Relaxed structures: RuIr3

One point defect at a time was put into RuIr3: Ru vacancy; Ir vacancy (next to 12 Ir). The perfect cell has 32 atoms. Its lattice was held, and the atoms relaxed.

RuIr3 (P4/mmm), relaxed in SG4 (VASP):
{"group": "P4/mmm", "cell": {"a": 2.697, "c": 7.626}, "sites": [["Ir", "1b", 0, 0, 0.5], ["Ir", "2h", 0.5, 0.5, 0.2466], ["Ru", "1a", 0, 0, 0]]}

A neutral Ru vacancy in RuIr3 (P4/mmm), 32-atom cell, relaxed in r2SCAN (our DFT code):
{"group": "I4/mmm", "cell": {"a": 7.656, "c": 15.315}, "sites": [["Ir", "4d", 0, 0.5, 0.25], ["Ir", "4e", 0, 0, 0.2482], ["Ir", "8f", 0.25, 0.25, 0.25], ["Ir", "16n", 0, 0.2481, 0.1227], ["Ir", "16n", 0, 0.2506, 0.3759], ["Ru", "2b", 0, 0, 0.5], ["Ru", "4c", 0, 0.5, 0], ["Ru", "8h", 0.25, 0.25, 0.5]]}

A neutral Ru vacancy in RuIr3 (P4/mmm), 32-atom cell, relaxed in PBEsol (our DFT code):
{"group": "I4/mmm", "cell": {"a": 7.628, "c": 15.251}, "sites": [["Ir", "4d", 0, 0.5, 0.25], ["Ir", "4e", 0, 0, 0.2483], ["Ir", "8f", 0.25, 0.25, 0.25], ["Ir", "16n", 0, 0.2481, 0.1226], ["Ir", "16n", 0, 0.2505, 0.376], ["Ru", "2b", 0, 0, 0.5], ["Ru", "4c", 0, 0.5, 0], ["Ru", "8h", 0.25, 0.25, 0.5]]}

A neutral Ru vacancy in RuIr3 (P4/mmm), 32-atom cell, relaxed in SG4 (VASP):
{"group": "I4/mmm", "cell": {"a": 7.627, "c": 15.251}, "sites": [["Ir", "4d", 0, 0.5, 0.25], ["Ir", "4e", 0, 0, 0.2483], ["Ir", "8f", 0.25, 0.25, 0.25], ["Ir", "16n", 0, 0.2481, 0.1226], ["Ir", "16n", 0, 0.2505, 0.3761], ["Ru", "2b", 0, 0, 0.5], ["Ru", "4c", 0, 0.5, 0], ["Ru", "8h", 0.25, 0.25, 0]]}

A neutral Ru vacancy in RuIr3 (P4/mmm), 32-atom cell, relaxed in r2SCAN+rVV10 (our DFT code):
{"group": "I4/mmm", "cell": {"a": 7.634, "c": 15.273}, "sites": [["Ir", "4d", 0, 0.5, 0.25], ["Ir", "4e", 0, 0, 0.2482], ["Ir", "8f", 0.25, 0.25, 0.25], ["Ir", "16n", 0, 0.2479, 0.1226], ["Ir", "16n", 0, 0.2505, 0.3758], ["Ru", "2b", 0, 0, 0.5], ["Ru", "4c", 0, 0.5, 0], ["Ru", "8h", 0.2498, 0.2498, 0]]}

A neutral Ir vacancy (next to 12 Ir) in RuIr3 (P4/mmm), 32-atom cell, relaxed in r2SCAN (our DFT code):
{"group": "I4/mmm", "cell": {"a": 7.656, "c": 15.315}, "sites": [["Ir", "2a", 0, 0, 0], ["Ir", "4c", 0, 0.5, 0], ["Ir", "8h", 0.2489, 0.2489, 0.5], ["Ir", "16n", 0, 0.2485, 0.375], ["Ir", "16n", 0, 0.2505, 0.1274], ["Ru", "4d", 0, 0.5, 0.25], ["Ru", "4e", 0, 0, 0.2518], ["Ru", "8f", 0.25, 0.25, 0.25]]}

A neutral Ir vacancy (next to 12 Ir) in RuIr3 (P4/mmm), 32-atom cell, relaxed in PBEsol (our DFT code):
{"group": "I4/mmm", "cell": {"a": 7.628, "c": 15.251}, "sites": [["Ir", "2a", 0, 0, 0], ["Ir", "4c", 0, 0.5, 0], ["Ir", "8h", 0.2488, 0.2488, 0.5], ["Ir", "16n", 0, 0.2485, 0.3748], ["Ir", "16n", 0, 0.2505, 0.1273], ["Ru", "4d", 0, 0.5, 0.25], ["Ru", "4e", 0, 0, 0.2517], ["Ru", "8f", 0.25, 0.25, 0.25]]}

A neutral Ir vacancy (next to 12 Ir) in RuIr3 (P4/mmm), 32-atom cell, relaxed in SG4 (VASP):
{"group": "I4/mmm", "cell": {"a": 7.627, "c": 15.251}, "sites": [["Ir", "2a", 0, 0, 0], ["Ir", "4c", 0, 0.5, 0], ["Ir", "8h", 0.2487, 0.2487, 0.5], ["Ir", "16n", 0, 0.2485, 0.3748], ["Ir", "16n", 0, 0.2504, 0.1273], ["Ru", "4d", 0, 0.5, 0.25], ["Ru", "4e", 0, 0, 0.2517], ["Ru", "8f", 0.25, 0.25, 0.25]]}

A neutral Ir vacancy (next to 12 Ir) in RuIr3 (P4/mmm), 32-atom cell, relaxed in r2SCAN+rVV10 (our DFT code):
{"group": "I4/mmm", "cell": {"a": 7.634, "c": 15.273}, "sites": [["Ir", "2a", 0, 0, 0], ["Ir", "4c", 0, 0.5, 0], ["Ir", "8h", 0.2487, 0.2487, 0.5], ["Ir", "16n", 0, 0.2483, 0.375], ["Ir", "16n", 0, 0.2505, 0.1274], ["Ru", "4d", 0, 0.5, 0.25], ["Ru", "4e", 0, 0, 0.2517], ["Ru", "8f", 0.25, 0.25, 0.25]]}
